Hexagonal Hf2Br3Cl3 from first principles

Hf2Br3Cl3 was modelled from Zr2Br3Cl3 (P-62m; itself made from ZrCl3 by substitution) by replacing Zr by Hf.

How was it computed?
PBE+D3(BJ): plane-wave DFT (GPAW), gave the structure

Computing times, on virtual CPUs of a shared server
Method | k-points | One run
PBE+D3(BJ) (GPAW) | 7×7×7 | 3.2 min on 2 CPUs
One run is the wall time to compute the 8-atom cell from scratch, at fixed geometry with those k-points, plus any analysis of its bands, orbitals and charges, which differs between methods.

The density of states is a broadened average over interpolated bands, and can be 20% or more from the value at the Fermi level itself. The orbitals' densities at the program's own Fermi level add up to more than the PBE+D3(BJ) density of states. Two such values in three are over 10% too low, and some by half. The formation energy's elemental references include the Br2 molecule.

Where are the atoms?
{"space_group": "P-62m (No. 189)", "abc_angstrom": [6.598, 6.598, 6.045], "angles": [90, 90, 120], "sites": [["Cl", "3g", 0, 0.691, 0.5], ["Br", "3f", 0, 0.3324, 0], ["Hf", "2e", 0, 0, 0.2522]]}

What does the calculation predict?
Formation energy (eV/atom): PBE+D3(BJ) gives −1.684
Volume per atom (Å³): PBE+D3(BJ) gives 28.49
Density of states within 0.4 eV of E_F (states/eV per atom): PBE+D3(BJ) gives 0.29

It has no band gap in PBE+D3(BJ), and the states at the Fermi level are mainly Hf d.